Relaxed structures: PdF5

One point defect at a time was put into PdF5: F vacancy (site 2 of 3); F vacancy (site 3 of 3); H interstitial. The perfect cell has 36 atoms. Its lattice was held, and the atoms relaxed.

PdF5 (C2/c), relaxed in r2SCAN+D3(BJ):
{"group": "C2/c", "cell": {"a": 9.259, "b": 4.825, "c": 7.029, "beta": 111.42}, "sites": [["F", "4e", 0, 0.1773, 0.25], ["F", "8f", 0.0938, 0.3179, 0.9485], ["F", "8f", 0.1949, 0.1484, 0.6422], ["Pd", "4a", 0, 0, 0]]}

PdF5 (C2/c), relaxed in rVV10:
{"group": "C2/c", "cell": {"a": 9.294, "b": 4.834, "c": 7.145, "beta": 111.27}, "sites": [["F", "4e", 0, 0.1834, 0.25], ["F", "8f", 0.0963, 0.322, 0.9469], ["F", "8f", 0.1973, 0.1531, 0.6426], ["Pd", "4a", 0, 0, 0]]}

PdF5 (C2/c), relaxed in r2SCAN+rVV10:
{"group": "C2/c", "cell": {"a": 9.172, "b": 4.764, "c": 7.011, "beta": 111.59}, "sites": [["F", "4e", 0, 0.1804, 0.25], ["F", "8f", 0.0952, 0.3211, 0.9481], ["F", "8f", 0.1968, 0.1508, 0.6438], ["Pd", "4a", 0, 0, 0]]}

A neutral F vacancy (site 2 of 3) in PdF5 (C2/c), 36-atom cell, relaxed in r2SCAN+D3(BJ):
35
Lattice="2.4898 0 -6.5733 4.6292 -7.2381 -0.0545 -4.6292 -7.2381 0.0545" pbc="T T T"
Pd 2.457 -9.664 -6.502
F 1.478 -3.325 -6.275
F 1.506 -12.922 -6.243
F 1.505 -8.127 -6.031
F 3.926 -4.102 -5.659
F -0.679 -6.537 -5.628
F 3.907 -8.997 -5.541
F 1.892 -5.689 -4.964
F 1.864 -0.848 -4.955
F 1.821 -10.526 -4.872
F 4.438 -6.52 -4.28
F -0.277 -8.924 -4.154
F -0.241 -4.239 -4.187
F 2.254 -12.939 -3.664
F 2.163 -3.24 -3.693
Pd 1.285 -4.837 -3.315
Pd 1.165 -9.673 -3.235
Pd -3.369 -7.233 -3.249
F 0.238 -1.512 -2.95
F 0.152 -11.17 -2.945
F 0.449 -6.47 -2.95
F 2.718 -10.237 -2.381
F 2.815 -5.438 -2.431
F -1.932 -7.951 -2.316
F 0.641 -13.61 -1.661
F 0.652 -3.988 -1.673
F 0.587 -8.811 -1.578
F 3.163 -7.916 -1.002
F -1.401 -5.573 -0.981
F -1.498 -10.311 -0.871
F 1.046 -6.357 -0.366
F 0.972 -1.535 -0.378
F 0.955 -11.188 -0.345
Pd 4.628 -7.227 -0.078
Pd 0.02 -4.839 -0.036

A neutral F vacancy (site 2 of 3) in PdF5 (C2/c), 36-atom cell, relaxed in rVV10:
35
Lattice="2.5055 0 -6.6911 4.6467 -7.251 -0.0599 -4.6467 -7.251 0.0599" pbc="T T T"
Pd 2.47 -9.678 -6.587
F 1.489 -12.926 -6.351
F 1.464 -3.311 -6.402
F 1.506 -8.113 -6.088
F 3.967 -4.077 -5.768
F -0.655 -6.526 -5.73
F 3.961 -9.015 -5.616
F 1.917 -5.72 -5.073
F 1.878 -0.882 -5.051
F 1.83 -10.585 -4.936
F 4.427 -6.543 -4.387
F -0.259 -4.255 -4.264
F -0.272 -8.893 -4.204
F 2.191 -3.195 -3.815
F 2.274 -12.947 -3.748
Pd 5.904 -7.255 -3.432
Pd 1.32 -4.831 -3.393
Pd 1.152 -9.717 -3.259
F 0.021 -11.21 -2.959
F 0.493 -6.505 -2.991
F 0.208 -1.548 -2.996
F 2.913 -5.404 -2.502
F 2.723 -10.315 -2.398
F -1.924 -7.983 -2.352
F 0.643 -13.609 -1.7
F 0.677 -3.957 -1.719
F 0.59 -8.798 -1.569
F 3.157 -7.952 -1.037
F -1.408 -5.605 -1.026
F -1.539 -10.323 -0.851
F 0.963 -11.232 -0.352
F 1.099 -6.378 -0.399
F 1.003 -1.556 -0.402
Pd 4.645 -7.239 -0.091
Pd 0.032 -4.842 -0.057

A neutral F vacancy (site 2 of 3) in PdF5 (C2/c), 36-atom cell, relaxed in r2SCAN+rVV10:
35
Lattice="2.4844 0 -6.5561 4.5856 -7.1462 -0.0671 -4.5856 -7.1462 0.0671" pbc="T T T"
Pd 2.455 -9.543 -6.49
F 1.495 -12.742 -6.22
F 1.465 -3.265 -6.249
F 1.493 -8.012 -6.023
F -0.647 -6.443 -5.591
F 3.916 -4.033 -5.64
F 3.896 -8.866 -5.524
F 1.82 -10.408 -4.864
F 1.89 -5.629 -4.947
F 1.854 -0.852 -4.943
F 4.394 -6.424 -4.282
F -0.267 -8.794 -4.152
F -0.236 -4.161 -4.184
F 2.26 -12.763 -3.658
F 2.173 -3.182 -3.682
Pd 1.281 -4.771 -3.305
Pd 1.169 -9.548 -3.231
Pd -3.329 -7.142 -3.225
F 0.156 -11.044 -2.934
F 0.434 -6.4 -2.941
F 0.224 -1.506 -2.934
F 2.709 -10.138 -2.369
F 2.803 -5.384 -2.415
F -1.895 -7.866 -2.292
F 0.644 -13.422 -1.654
F 0.644 -3.918 -1.668
F 0.591 -8.685 -1.577
F 3.123 -7.825 -1.019
F -1.401 -5.513 -0.979
F -1.488 -10.199 -0.881
F 1.049 -6.288 -0.369
F 0.976 -1.53 -0.38
F 0.968 -11.062 -0.349
Pd 4.583 -7.135 -0.089
Pd 0.018 -4.774 -0.034

A neutral F vacancy (site 3 of 3) in PdF5 (C2/c), 36-atom cell, relaxed in r2SCAN+D3(BJ):
35
Lattice="2.4898 0 -6.5733 4.6292 -7.2381 -0.0545 -4.6292 -7.2381 0.0545" pbc="T T T"
Pd 2.505 -9.655 -6.571
Pd 2.459 -4.836 -6.555
F 1.492 -12.9 -6.252
F 1.522 -8.112 -6.222
F 1.478 -3.295 -6.201
F 3.938 -4.096 -5.71
F 3.96 -8.958 -5.649
F 1.865 -10.505 -4.935
F 1.885 -5.688 -4.894
F 1.906 -0.848 -4.947
F 4.448 -6.515 -4.29
F -0.184 -8.899 -4.206
F -0.221 -4.154 -4.232
F 2.307 -12.993 -3.727
F 2.266 -8.115 -3.608
F 2.213 -3.291 -3.61
Pd 1.253 -9.648 -3.289
Pd 1.223 -4.831 -3.271
Pd 1.256 -0.005 -3.312
F 0.243 -11.177 -2.961
F 0.229 -6.377 -2.952
F 0.232 -1.51 -2.926
F 2.696 -10.379 -2.373
F -1.933 -7.962 -2.327
F 2.662 -5.531 -2.328
F 0.621 -13.614 -1.672
F 0.658 -8.797 -1.633
F 0.542 -3.985 -1.648
F -1.438 -10.349 -0.923
F 3.176 -7.959 -0.944
F -1.535 -5.587 -0.794
F 0.993 -11.202 -0.356
F -3.558 -8.708 -0.256
F 0.961 -6.369 -0.341
Pd 4.607 -7.22 -0.091

A neutral F vacancy (site 3 of 3) in PdF5 (C2/c), 36-atom cell, relaxed in rVV10:
35
Lattice="2.5055 0 -6.6911 4.6467 -7.251 -0.0599 -4.6467 -7.251 0.0599" pbc="T T T"
Pd 2.518 -9.671 -6.678
Pd 2.478 -4.845 -6.672
F 1.472 -12.913 -6.371
F 1.508 -8.102 -6.311
F 1.467 -3.281 -6.296
F 3.982 -4.087 -5.799
F 3.999 -8.955 -5.738
F 1.875 -10.551 -5.012
F 1.882 -5.728 -4.987
F 1.925 -0.88 -5.039
F 4.449 -6.512 -4.38
F -0.205 -8.895 -4.282
F -0.24 -4.132 -4.299
F 2.346 -12.995 -3.831
F 2.298 -8.104 -3.673
F 2.257 -3.276 -3.689
Pd 1.256 -9.662 -3.339
Pd -3.376 -7.254 -3.32
Pd 1.232 -4.836 -3.33
F 0.218 -11.217 -2.993
F 0.208 -6.404 -2.987
F 0.224 -1.533 -2.97
F 2.724 -10.404 -2.395
F -1.908 -7.987 -2.367
F 2.703 -5.563 -2.38
F 0.636 -13.606 -1.715
F 0.657 -8.782 -1.654
F 0.56 -3.959 -1.671
F 3.162 -8.028 -0.997
F -1.47 -10.386 -0.931
F -1.556 -5.613 -0.816
F 1.016 -11.246 -0.361
F 0.996 -6.399 -0.362
F -3.539 -8.732 -0.267
Pd 4.613 -7.238 -0.116

A neutral F vacancy (site 3 of 3) in PdF5 (C2/c), 36-atom cell, relaxed in r2SCAN+rVV10:
35
Lattice="2.4844 0 -6.5561 4.5856 -7.1462 -0.0671 -4.5856 -7.1462 0.0671" pbc="T T T"
Pd 2.498 -9.532 -6.549
Pd 2.459 -4.773 -6.542
F 1.478 -12.723 -6.228
F 1.511 -7.992 -6.195
F 1.47 -3.237 -6.185
F 3.929 -4.032 -5.683
F 3.948 -8.834 -5.622
F 1.856 -10.386 -4.918
F 1.87 -5.629 -4.891
F 1.9 -0.854 -4.932
F 4.401 -6.426 -4.296
F -0.187 -8.773 -4.195
F -0.219 -4.086 -4.223
F 2.304 -12.814 -3.723
F 2.265 -7.996 -3.6
F 2.222 -3.232 -3.615
Pd 1.248 -9.525 -3.276
Pd 1.225 -4.766 -3.267
Pd 1.252 -0.007 -3.301
F 0.234 -11.052 -2.944
F 0.226 -6.307 -2.939
F 0.226 -1.51 -2.909
F 2.689 -10.258 -2.359
F -1.895 -7.87 -2.3
F 2.666 -5.472 -2.33
F 0.617 -13.427 -1.668
F 0.659 -8.671 -1.624
F 0.56 -3.916 -1.642
F 3.139 -7.873 -0.959
F -1.437 -10.228 -0.925
F -1.522 -5.524 -0.81
F 0.996 -11.076 -0.355
F -3.515 -8.615 -0.25
F 0.973 -6.301 -0.349
Pd 4.564 -7.128 -0.101

A neutral H interstitial in PdF5 (C2/c), 36-atom cell, relaxed in r2SCAN+D3(BJ):
37
Lattice="2.4898 0 -6.5733 4.6292 -7.2381 -0.0545 -4.6292 -7.2381 0.0545" pbc="T T T"
Pd 2.464 -9.688 -6.538
Pd -2.116 -7.217 -6.496
F 1.58 -3.28 -6.285
F 1.487 -12.938 -6.211
F 1.602 -8.085 -6.119
F 4.009 -4.115 -5.695
F -0.657 -6.449 -5.639
F 4.058 -9.23 -5.442
F 1.931 -5.649 -4.978
F 1.771 -10.524 -4.918
H 4.37 -10.145 -4.893
F 1.954 -0.825 -4.879
F 4.452 -6.569 -4.284
F -0.175 -3.958 -4.29
F -0.218 -8.879 -4.119
F 2.337 -3.232 -3.679
F 2.229 -12.891 -3.622
F 2.258 -8.146 -3.564
Pd 1.332 -4.77 -3.337
Pd 1.22 -9.659 -3.243
Pd -3.355 -7.207 -3.206
F 0.264 -6.268 -3.032
F 0.198 -11.177 -2.911
F 0.319 -1.531 -2.895
F 2.679 -10.422 -2.376
F 2.737 -5.536 -2.43
F -1.904 -7.851 -2.24
F 0.712 -3.945 -1.685
F 0.579 -13.601 -1.646
F 0.685 -8.82 -1.562
F -1.385 -5.517 -0.963
F -1.487 -10.213 -0.947
F 3.188 -7.983 -0.882
F 1.058 -6.366 -0.407
F 0.906 -11.263 -0.349
F 1.046 -1.495 -0.314
Pd 0.079 -4.823 -0.052

A neutral H interstitial in PdF5 (C2/c), 36-atom cell, relaxed in rVV10:
37
Lattice="2.5055 0 -6.6911 4.6467 -7.251 -0.0599 -4.6467 -7.251 0.0599" pbc="T T T"
Pd 2.471 -9.7 -6.662
Pd -2.112 -7.23 -6.609
F 1.57 -3.267 -6.393
F 1.479 -12.941 -6.307
F 1.572 -8.08 -6.219
F 4.047 -4.111 -5.794
F -0.627 -6.446 -5.728
F 4.09 -9.211 -5.535
F 1.943 -5.698 -5.062
F 1.784 -10.567 -5.008
H 4.395 -10.123 -4.986
F 1.962 -0.856 -4.97
F 4.455 -6.551 -4.363
F -0.188 -3.972 -4.367
F -0.238 -8.874 -4.198
F 2.367 -3.231 -3.754
F 2.276 -12.893 -3.702
F 2.289 -8.127 -3.643
Pd 1.337 -4.793 -3.392
Pd 1.23 -9.669 -3.302
Pd -3.361 -7.216 -3.26
F 0.245 -6.317 -3.067
F 0.185 -11.215 -2.953
F 0.297 -1.547 -2.932
F 2.769 -5.574 -2.457
F 2.716 -10.448 -2.416
F -1.882 -7.887 -2.281
F 0.595 -13.593 -1.673
F 0.707 -3.934 -1.714
F 0.687 -8.798 -1.592
F -1.515 -10.252 -0.979
F -1.418 -5.556 -0.978
F 3.185 -8.012 -0.91
F 0.937 -11.289 -0.377
F 1.081 -6.411 -0.418
F 1.08 -1.519 -0.332
Pd 0.075 -4.84 -0.05

A neutral H interstitial in PdF5 (C2/c), 36-atom cell, relaxed in r2SCAN+rVV10:
37
Lattice="2.4844 0 -6.5561 4.5856 -7.1462 -0.0671 -4.5856 -7.1462 0.0671" pbc="T T T"
Pd 2.457 -9.562 -6.533
Pd -2.075 -7.126 -6.471
F 1.564 -3.228 -6.253
F 1.482 -12.757 -6.193
F 1.57 -7.971 -6.116
F 3.994 -4.053 -5.664
F -0.621 -6.363 -5.599
F 4.04 -9.077 -5.437
F 1.781 -10.402 -4.91
H 4.345 -9.992 -4.884
F 1.924 -5.599 -4.95
F 1.938 -0.83 -4.876
F 4.41 -6.463 -4.283
F -0.176 -3.905 -4.272
F -0.215 -8.761 -4.132
F 2.33 -3.183 -3.663
F 2.24 -12.714 -3.622
F 2.256 -8.018 -3.573
Pd 1.323 -4.718 -3.314
Pd 1.222 -9.531 -3.244
Pd -3.31 -7.115 -3.188
F 0.256 -6.214 -3
F 0.202 -11.051 -2.906
F 0.309 -1.522 -2.884
F 2.678 -10.284 -2.365
F 2.727 -5.482 -2.401
F -1.86 -7.773 -2.232
F 0.701 -3.887 -1.668
F 0.596 -13.412 -1.64
F 0.672 -8.686 -1.574
F -1.479 -10.115 -0.957
F -1.387 -5.466 -0.951
F 3.152 -7.886 -0.912
F 0.928 -11.122 -0.359
F 1.058 -6.307 -0.393
F 1.052 -1.493 -0.323
Pd 0.073 -4.767 -0.038
